Relaxed structures: Cd6S5Se

In Cd6S5Se, a fraction x of the S atoms was replaced by Te. Every composition used one cell of 12 atoms with 5 of these sites, and the atoms and the lattice relaxed.

Cd6TeS4Se (Cm), relaxed in r2SCAN (VASP):
{"group": "Cm", "cell": {"a": 15.754, "b": 4.282, "c": 10.158, "beta": 105.5}, "sites": [["Cd", "2a", 0.0539, 0, 0.6181], ["Cd", "2a", 0.108, 0, 0.2035], ["Cd", "2a", 0.2228, 0.5, 0.9467], ["Cd", "2a", 0.2761, 0.5, 0.5841], ["Cd", "2a", 0.3931, 0, 0.2608], ["Cd", "2a", 0.4447, 0, 0.8874], ["S", "2a", 0.0957, 0.5, 0.061], ["S", "2a", 0.1465, 0.5, 0.6901], ["S", "2a", 0.3175, 0, 0.0044], ["S", "2a", 0.4319, 0.5, 0.7454], ["Se", "2a", 0.49, 0.5, 0.3457], ["Te", "2a", 0.266, 0, 0.4067]]}

Cd6TeS4Se (Cm), relaxed in PBEsol (VASP):
{"group": "Cm", "cell": {"a": 15.618, "b": 4.241, "c": 10.077, "beta": 105.52}, "sites": [["Cd", "2a", 0.0541, 0, 0.6185], ["Cd", "2a", 0.1078, 0, 0.2033], ["Cd", "2a", 0.2228, 0.5, 0.9469], ["Cd", "2a", 0.2762, 0.5, 0.5841], ["Cd", "2a", 0.3929, 0, 0.2606], ["Cd", "2a", 0.4445, 0, 0.8873], ["S", "2a", 0.0957, 0.5, 0.0608], ["S", "2a", 0.1467, 0.5, 0.6902], ["S", "2a", 0.3176, 0, 0.0045], ["S", "2a", 0.4319, 0.5, 0.7451], ["Se", "2a", 0.49, 0.5, 0.3461], ["Te", "2a", 0.2658, 0, 0.4065]]}

Cd6Te3S2Se (Cm), relaxed in r2SCAN (VASP):
{"group": "Cm", "cell": {"a": 16.398, "b": 4.433, "c": 10.504, "beta": 105.57}, "sites": [["Cd", "2a", 0.0678, 0, 0.6024], ["Cd", "2a", 0.107, 0, 0.2023], ["Cd", "2a", 0.2055, 0.5, 0.9356], ["Cd", "2a", 0.2707, 0.5, 0.5732], ["Cd", "2a", 0.397, 0, 0.2897], ["Cd", "2a", 0.4507, 0, 0.9009], ["S", "2a", 0.095, 0.5, 0.0702], ["S", "2a", 0.1488, 0.5, 0.6815], ["Se", "2a", 0.4921, 0.5, 0.3434], ["Te", "2a", 0.26, 0, 0.4047], ["Te", "2a", 0.3135, 0, 0.0148], ["Te", "2a", 0.4379, 0.5, 0.7352]]}

Cd6Te4SSe (Cm), relaxed in r2SCAN (VASP):
{"group": "Cm", "cell": {"a": 16.71, "b": 4.513, "c": 10.694, "beta": 105.6}, "sites": [["Cd", "2a", 0.0432, 0, 0.6097], ["Cd", "2a", 0.1068, 0, 0.2351], ["Cd", "2a", 0.2208, 0.5, 0.9487], ["Cd", "2a", 0.2862, 0.5, 0.5701], ["Cd", "2a", 0.3973, 0, 0.2782], ["Cd", "2a", 0.4442, 0, 0.8627], ["S", "2a", 0.4305, 0.5, 0.7342], ["Se", "2a", 0.4844, 0.5, 0.3515], ["Te", "2a", 0.0917, 0.5, 0.0707], ["Te", "2a", 0.1475, 0.5, 0.678], ["Te", "2a", 0.269, 0, 0.4073], ["Te", "2a", 0.3243, 0, 0.0077]]}

Cd6Te5Se (Cm), relaxed in r2SCAN (VASP):
{"group": "Cm", "cell": {"a": 16.99, "b": 4.588, "c": 10.924, "beta": 105.63}, "sites": [["Cd", "2a", 0.0531, 0, 0.5974], ["Cd", "2a", 0.1064, 0, 0.2311], ["Cd", "2a", 0.2198, 0.5, 0.9478], ["Cd", "2a", 0.2776, 0.5, 0.5558], ["Cd", "2a", 0.3971, 0, 0.2832], ["Cd", "2a", 0.4433, 0, 0.8871], ["Se", "2a", 0.485, 0.5, 0.3462], ["Te", "2a", 0.0946, 0.5, 0.0752], ["Te", "2a", 0.151, 0.5, 0.6786], ["Te", "2a", 0.2659, 0, 0.401], ["Te", "2a", 0.3201, 0, 0.0173], ["Te", "2a", 0.4321, 0.5, 0.7333]]}
